Relaxed structures: MgSnO2

The amount of Na in MgSnO2 was varied, by putting it in place of one Mg atom (site 1 of 2) in cells of 48 and 24 atoms. In each cell the atoms and the lattice relaxed.

MgSnO2 (Fmm2), relaxed in r2SCAN+D3(BJ):
{"group": "Fmm2", "cell": {"a": 5.385, "b": 16.099, "c": 9.223}, "sites": [["Mg", "4a", 0, 0, 0.5622], ["Mg", "8c", 0, 0.1677, 0.4284], ["O", "8b", 0.25, 0.25, 0.0029], ["O", "16e", 0.2446, 0.0834, 0.9938], ["Sn", "4a", 0, 0, 0.8826], ["Sn", "8c", 0, 0.1648, 0.1087]]}

MgSnO2 (Fmm2), relaxed in rVV10:
{"group": "Fmm2", "cell": {"a": 5.489, "b": 16.413, "c": 9.331}, "sites": [["Mg", "4a", 0, 0, 0.5573], ["Mg", "8c", 0, 0.1684, 0.4323], ["O", "8b", 0.25, 0.25, 0.0027], ["O", "16e", 0.247, 0.0834, 0.9929], ["Sn", "4a", 0, 0, 0.8795], ["Sn", "8c", 0, 0.1639, 0.1108]]}

MgSnO2 (Fmm2), relaxed in HSE06+D3(BJ):
{"group": "Fmm2", "cell": {"a": 5.356, "b": 16.009, "c": 9.111}, "sites": [["Mg", "4a", 0, 0, 0.5631], ["Mg", "8c", 0, 0.1677, 0.4274], ["O", "8b", 0.25, 0.25, 0.0035], ["O", "16e", 0.2441, 0.0834, 0.9937], ["Sn", "4a", 0, 0, 0.882], ["Sn", "8c", 0, 0.1648, 0.1092]]}

Na substituting for Mg (site 1 of 2) in MgSnO2 (Fmm2), 8.33% Na, relaxed in r2SCAN+D3(BJ):
48
Lattice="8.9846 0 -2.0753 -2.6717 5.4157 8.9237 -2.6717 -5.4157 8.9237" pbc="T T T"
Sn 8.021 0 -0.468
Mg 1.892 0 0.892
O 7.329 -1.321 1.081
O 7.329 1.321 1.081
O 2.757 -1.381 2.074
O 2.757 1.381 2.074
Sn 6.579 0 2.586
Mg 3.699 0 3.274
Sn 2.15 -2.712 3.666
Sn 2.15 2.712 3.666
Mg -0.786 -2.708 4.345
Mg -0.786 2.708 4.345
O 3.52 -1.466 4.619
O 3.52 1.466 4.619
Sn 4.729 -2.708 5.805
O -1.179 -1.334 5.806
O -1.179 1.334 5.806
Sn 4.729 2.708 5.805
Na 3.008 0 6.241
Sn 0.121 0 6.877
Mg -1.394 -2.734 7.259
Mg -1.394 2.734 7.259
O 4.073 -4.076 7.374
O 4.245 -1.427 7.399
O 4.245 1.427 7.399
O 4.073 4.076 7.374
O -0.393 -4.069 8.37
O -0.487 -1.369 8.446
O -0.487 1.369 8.446
O -0.393 4.069 8.37
Sn 5.357 0 8.474
Mg 3.765 -2.716 8.82
Mg 3.765 2.716 8.82
Sn 0.835 -2.711 9.513
Sn 0.835 2.711 9.513
Mg -0.768 0 9.903
O 4.599 -1.322 10.034
O 4.599 1.322 10.034
O 0.168 -1.381 11.066
O 0.168 1.381 11.066
Sn 3.936 0 11.553
Mg 1.054 0 12.258
O 0.716 -1.36 13.709
O 0.716 1.36 13.709
O -3.741 -1.321 14.71
O -3.741 1.321 14.71
Mg 0.449 0 15.159
Sn -2.425 0 15.747

Na substituting for Mg (site 1 of 2) in MgSnO2 (Fmm2), 8.33% Na, relaxed in rVV10:
48
Lattice="9.0819 0 -2.0872 -2.6755 5.5193 9.0837 -2.6755 -5.5193 9.0837" pbc="T T T"
Sn 8.133 0 -0.448
Mg 1.947 0 0.896
O 7.415 -1.359 1.127
O 7.415 1.359 1.127
O 2.784 -1.393 2.122
O 2.784 1.393 2.122
Sn 6.636 0 2.666
Mg 3.706 0 3.356
Sn 2.158 -2.766 3.749
Sn 2.158 2.766 3.749
Mg -0.828 -2.761 4.436
Mg -0.828 2.761 4.436
O 3.56 -1.485 4.712
O 3.56 1.485 4.712
Sn 4.816 -2.752 5.909
O -1.182 -1.373 5.914
O -1.182 1.373 5.914
Sn 4.816 2.752 5.909
Na 3.091 0 6.377
Sn 0.167 0 6.98
Mg -1.353 -2.782 7.396
Mg -1.353 2.782 7.396
O 4.138 -4.156 7.528
O 4.138 4.156 7.528
O 4.321 -1.458 7.555
O 4.321 1.458 7.555
O -0.375 -4.147 8.525
O -0.375 4.147 8.525
O -0.463 -1.396 8.602
Sn 5.468 0 8.648
O -0.463 1.396 8.602
Mg 3.873 -2.772 8.984
Mg 3.873 2.772 8.984
Sn 0.895 -2.765 9.701
Sn 0.895 2.765 9.701
Mg -0.712 0 10.065
O 4.67 -1.361 10.242
O 4.67 1.361 10.242
O 0.196 -1.394 11.277
O 0.196 1.394 11.277
Sn 3.987 0 11.787
Mg 1.058 0 12.501
O 0.756 -1.375 13.972
O 0.756 1.375 13.972
O -3.749 -1.359 14.979
O -3.749 1.359 14.979
Mg 0.536 0 15.449
Sn -2.392 0 16.016

Na substituting for Mg (site 1 of 2) in MgSnO2 (Fmm2), 8.33% Na, relaxed in HSE06+D3(BJ):
48
Lattice="8.8765 0 -2.0512 -2.6289 5.3854 8.866 -2.6289 -5.3854 8.866" pbc="T T T"
Sn 7.934 0 -0.461
Mg 1.865 0 0.89
O 7.246 -1.311 1.083
O 7.246 1.311 1.083
O 2.728 -1.376 2.068
O 2.728 1.376 2.068
Sn 6.499 0 2.57
Mg 3.659 0 3.261
Mg -0.761 -2.696 4.313
Mg -0.761 2.696 4.313
O 3.479 -1.46 4.6
O 3.479 1.46 4.6
Sn 4.681 -2.693 5.776
O -1.163 -1.323 5.769
O -1.163 1.323 5.769
Sn 4.681 2.693 5.776
Na 2.967 0 6.213
Sn 0.116 0 6.839
Mg -1.375 -2.725 7.215
Mg -1.375 2.725 7.215
O 4.038 -4.053 7.333
O 4.038 4.053 7.333
O 4.207 -1.418 7.359
O 4.207 1.418 7.359
O -0.368 -4.045 8.318
O -0.368 4.045 8.318
O -0.464 -1.36 8.389
Sn 5.308 0 8.432
O -0.464 1.36 8.389
Mg 3.721 -2.7 8.774
Mg 3.721 2.7 8.774
Sn 0.849 -2.699 9.457
Sn 0.849 2.699 9.457
Mg -0.752 0 9.848
O 4.557 -1.312 9.979
O 4.557 1.312 9.979
O 0.183 -1.376 10.996
O 0.183 1.376 10.996
Sn 3.898 0 11.493
Mg 1.069 0 12.182
Sn -0.508 -2.686 12.511
Sn -0.508 2.686 12.511
O 0.725 -1.355 13.624
O 0.725 1.355 13.624
O -3.675 -1.312 14.615
O -3.675 1.312 14.615
Mg 0.452 0 15.068
Sn -2.366 0 15.646

Na substituting for Mg (site 1 of 2) in MgSnO2 (Fmm2), 16.7% Na, relaxed in r2SCAN+D3(BJ):
24
Lattice="0 -5.4459 0 1.8472 2.7229 7.9134 -9.0128 0 2.0585" pbc="T T T"
O -6.569 -4.138 1.585
O -6.569 -1.308 1.585
Sn -0.997 0 1.58
Mg -2.595 -2.723 1.975
Sn -5.448 -2.723 2.658
Mg -7.011 0 3.012
O -1.653 -4.114 3.136
O -1.653 -1.332 3.136
O -6.207 -4.052 4.213
O -6.207 -1.394 4.213
Mg -0.798 -2.723 4.342
Sn -2.408 0 4.647
Mg -5.282 0 5.413
Sn -6.785 -2.723 5.75
O -1.172 -1.34 5.792
O -1.172 1.34 5.792
O -5.484 -1.442 6.773
O -5.484 1.442 6.773
Sn 0.134 0 6.858
Mg -1.401 -2.723 7.262
Sn -4.283 -2.723 7.917
O -0.475 -1.37 8.43
Na -5.993 0 8.389
O -0.475 1.37 8.43

Na substituting for Mg (site 1 of 2) in MgSnO2 (Fmm2), 16.7% Na, relaxed in rVV10:
24
Lattice="0 -5.5508 0 1.9155 2.7754 8.0627 -9.1151 0 2.0433" pbc="T T T"
O -6.638 -4.221 1.588
O -6.638 -1.33 1.588
Sn -0.979 0 1.593
Mg -2.58 -2.775 1.963
Sn -5.477 -2.775 2.671
Mg -7.035 0 3.027
O -1.669 -4.178 3.174
O -1.669 -1.373 3.174
O -6.264 -4.144 4.267
O -6.264 -1.407 4.267
Mg -0.834 -2.775 4.41
Sn -2.441 0 4.721
Mg -5.365 0 5.505
Sn -6.862 -2.775 5.83
O -1.164 -1.38 5.88
O -1.164 1.38 5.88
O -5.534 -1.463 6.874
Sn 0.191 0 6.933
O -5.534 1.463 6.874
Mg -1.347 -2.775 7.382
Sn -4.277 -2.775 8.017
Na -5.99 0 8.53
O -0.429 -1.397 8.562
O -0.429 1.397 8.562

Na substituting for Mg (site 1 of 2) in MgSnO2 (Fmm2), 16.7% Na, relaxed in HSE06+D3(BJ):
24
Lattice="0 -5.4149 0 1.8494 2.7074 7.8627 -8.92 0 2.0211" pbc="T T T"
O -6.485 -4.113 1.56
O -6.485 -1.302 1.56
Sn -0.971 0 1.555
Mg -2.564 -2.707 1.954
Sn -5.367 -2.707 2.637
Mg -6.947 0 2.982
O -1.619 -4.093 3.103
O -1.619 -1.322 3.103
O -6.143 -4.027 4.174
O -6.143 -1.388 4.174
Mg -0.778 -2.707 4.306
Sn -2.385 0 4.598
Mg -5.209 0 5.358
Sn -6.717 -2.707 5.699
O -1.162 -1.33 5.747
O -1.162 1.33 5.747
O -5.415 -1.436 6.718
O -5.415 1.436 6.718
Sn 0.149 0 6.792
Mg -1.362 -2.707 7.205
Sn -4.242 -2.707 7.857
Na -5.922 0 8.333
O -0.442 -1.363 8.363
O -0.442 1.363 8.363
